Tetragonal Ti8FeRuPd2 from first principles

Ti8FeRuPd2 was built from Ti4RuPd (P4/mmm) by replacing 50% of the Ru by Fe in an ordered pattern.

How was it computed?
The geometry is from r2SCAN (500 eV cutoff) under symmetry constraints. Values from the hybrid HSE06 and PBEsol follow a separate relaxation.

Computing times, on virtual CPUs of a shared AMD EPYC server
Method | k-points | One run
r2SCAN | 8×8×8 | 1.9 min on 1 CPU
PBEsol | 8×8×8 | 68 s on 1 CPU
r2SCAN (second run) | 8×8×8 | 64 s on 1 CPU
HSE06 | 8×8×8 | 59 s on 16 CPUs
PBEsol+DMFT (w2dynamics) | 8×8×8 | not given
One run is the wall time to compute the 12-atom cell from scratch, at fixed geometry with those k-points, plus any analysis of its bands, orbitals and charges, which differs between methods. DMFT's k-points and times are for primitive cells, which can have fewer atoms, and one run covers its bands and all the iterations of its loop.

The properties listed below are for a state with no moment on Fe. HSE06 tends to make a metal's bands too wide and its moments too large, so a GGA is often nearer to measurement. The density of states is a broadened average over interpolated bands, and can be 20% or more from the value at the Fermi level itself.

Where are the atoms?
The crystal is tetragonal (I4/mmm). Its primitive cell in POSCAR format:
Ti8FeRuPd2
1.0
3.0447 -3.0447 0
3.0447 3.0447 0
-3.0447 0 9.8664
Ti Fe Ru Pd
8 1 1 2
Direct
0.1648 0.1648 0.3296
0.6657 0.6657 0.3313
0.3343 0.3343 0.6687
0.8352 0.8352 0.6704
0.0754 0.5754 0.1508
0.5754 0.0754 0.1508
0.4246 0.9246 0.8492
0.9246 0.4246 0.8492
0 0 0
0.5 0.5 0
0.25 0.75 0.5
0.75 0.25 0.5

What does the calculation predict?
Property | r2SCAN | HSE06 | PBEsol
Formation energy (eV/atom) | −0.395 | −0.392 | −0.428
Volume per atom (Å³) | 15.24 | 15.17 | 14.85
Bulk modulus (GPa) | n/a | n/a | 164
Density of states within 0.4 eV of E_F (states/eV per atom) | 0.78 | 0.55 | 0.83
Shear modulus (GPa) | n/a | n/a | 75

It has no band gap in r2SCAN, and the states at the Fermi level are mainly Ti d. It has none in HSE06 either. Dynamical mean-field theory (PBEsol+DMFT in w2dynamics; U = 6.6 eV and J = 0.82 eV on Fe d; U = 5.1 eV and J = 0.7 eV on Pd d; U = 4.7 eV and J = 0.62 eV on Ru d; U = 3.7 eV and J = 0.57 eV on Ti d) describes the paramagnet at 600 K. Such results depend on U and J. The paramagnet is a Fermi liquid. It has a mass enhancement of 1.2 and no large unscreened d moment.

What is known of its stability?
At 0 K, r2SCAN finds no imaginary vibration at the zone centre. Its r2SCAN energy of mixing from Ti4RuPd and Ti4FePd in the P4/mmm structure is +5 meV/atom.